Relaxed structures: BaSrPb6

In BaSrPb6, every Pb atom was replaced by Ge, In or Sn. Each began in the structure of BaSrPb6, and the atoms and the lattice relaxed within its symmetry.

BaSrGe6 (Fm-3m), unstable to distortion according to a learned potential, relaxed in PBE (GPAW):
{"group": "Fm-3m", "cell": {"a": 9.143}, "sites": [["Ba", "4a", 0, 0, 0], ["Ge", "24d", 0, 0.25, 0.25], ["Sr", "4b", 0, 0, 0.5]]}

BaSrIn6 (Fm-3m), unstable to distortion according to a learned potential, relaxed in PBE (GPAW):
{"group": "Fm-3m", "cell": {"a": 9.886}, "sites": [["Ba", "4a", 0, 0, 0], ["In", "24d", 0, 0.25, 0.25], ["Sr", "4b", 0, 0, 0.5]]}

BaSrSn6 (Fm-3m), unstable to distortion according to a learned potential, relaxed in PBE (GPAW):
{"group": "Fm-3m", "cell": {"a": 9.863}, "sites": [["Ba", "4a", 0, 0, 0], ["Sn", "24d", 0, 0.25, 0.25], ["Sr", "4b", 0, 0, 0.5]]}

BaSrIn6 (Fm-3m), held on the lattice of BaSrPb6, relaxed in r2SCAN (VASP):
{"group": "Fm-3m", "cell": {"a": 10.114}, "sites": [["Ba", "4a", 0, 0, 0], ["In", "24d", 0, 0.25, 0.25], ["Sr", "4b", 0, 0, 0.5]]}

BaSrIn6 (Fm-3m), held on the lattice of BaSrPb6, relaxed in PBE (GPAW):
{"group": "Fm-3m", "cell": {"a": 10.187}, "sites": [["Ba", "4a", 0, 0, 0], ["In", "24d", 0, 0.25, 0.25], ["Sr", "4b", 0, 0, 0.5]]}
